Trigonal GaBiN from first principles

GaBiN was derived from FeBiO (R-3m) by replacing Fe by Ga, then replacing O by N.

How was it computed?
r2SCAN+rVV10: meta-GGA DFT (VASP), gave the structure
rev-vdW-DF2: plane-wave DFT (VASP), relaxed for itself

Computing times, on virtual CPUs of a shared Intel Xeon server
Method | k-points | One run
r2SCAN+rVV10 (VASP) | 12×12×12 | 3.6 min on 6 CPUs
rev-vdW-DF2 (VASP) | 12×12×12 | 3.6 min on 2 CPUs
One run is the wall time to compute the 6-atom cell from scratch, at fixed geometry with those k-points, plus any analysis of its bands, orbitals and charges, which differs between methods.

A machine-learned potential finds that this structure, once disturbed, distorts and gains at least 53 meV per atom. The density of states is a broadened average over interpolated bands, and can be 20% or more from the value at the Fermi level itself.

Where are the atoms?
data_GaBiN
_symmetry_space_group_name_H-M 'R-3m'
_symmetry_Int_Tables_number 166
_cell_length_a 3.324
_cell_length_b 3.324
_cell_length_c 35.348
_cell_angle_alpha 90
_cell_angle_beta 90
_cell_angle_gamma 120
loop_
_atom_site_label
_atom_site_fract_x
_atom_site_fract_y
_atom_site_fract_z
N1 0 0 0.3656
Ga1 0 0 0.3024
Bi1 0 0 0.1272

What does the calculation predict?
Property | r2SCAN+rVV10 | rev-vdW-DF2
Formation energy (eV/atom) | −0.126 | −0.079
Volume per atom (Å³) | 18.79 | 19.09
Density of states at E_F (states/eV per atom) | 0.21 | 0.23

It has no band gap in r2SCAN+rVV10, and the states at the Fermi level are mainly Bi p.